Computed properties of NiFe2 (Fm-3m)

This crystal was derived from CoSi2 (Fm-3m) by replacing Co by Ni, then replacing Si by Fe.

How was it computed?
The geometry is from PBEsol (Quantum ESPRESSO, 45 Ry cutoff) under symmetry constraints. Values from the machine-learned potential MACE-MPA-0, r2SCAN (GPAW) and PBE (VASP) follow a separate relaxation.

Computing times, on virtual CPUs of a shared server
Method | k-points | One run
PBEsol (Quantum ESPRESSO) | 13×13×13 | 1.9 min on 2 CPUs
PBE (VASP) | 13×13×13 | not given
r2SCAN (GPAW) | 13×13×13 | not given
MACE-MPA-0 | n/a | under 1 s on 1 CPU
One run is the wall time to compute the 3-atom cell from scratch, at fixed geometry with those k-points, plus any analysis of its bands, orbitals and charges, which differs between methods.

The density of states is a broadened average over interpolated bands, and can be 20% or more from the value at the Fermi level itself. Bulk NiFe2 was computed with parallel spins. At its relaxed geometry under PBEsol, one antiparallel start ends about 130 meV per magnetic atom higher, and no other order was tried.

Where are the atoms?
Cubic, Fm-3m (No. 225), with a = 5.402 Å
Fe 8c (1/4, 1/4, 1/4)
Ni 4a (0, 0, 0)

What is known of its stability?
At 0 K, PBEsol finds no imaginary vibration at the zone centre, though PBEsol in the program VASP finds almost no stiffness against one strain. In PBEsol it is unstable against its elements.

What does the calculation predict?
Formation energy (eV/atom): PBEsol gives 0.542, MACE-MPA-0 gives 0.502, PBE gives 0.478
Spin moment per atom (μB): PBEsol gives 2.16, r2SCAN gives 2.29, PBE gives 2.16
Volume per atom (Å³): PBEsol gives 13.14, MACE-MPA-0 gives 14.08, r2SCAN gives 13.76, PBE gives 13.77
Bulk modulus (GPa): MACE-MPA-0 gives 119
Density of states at E_F (states/eV per atom): PBEsol gives 1.10, r2SCAN gives 0.76, PBE gives 1.15
Highest phonon at Γ (cm⁻¹): PBEsol gives 278, MACE-MPA-0 gives 229, PBE gives 261

It has no band gap in PBEsol, and the states at the Fermi level are mainly Fe d.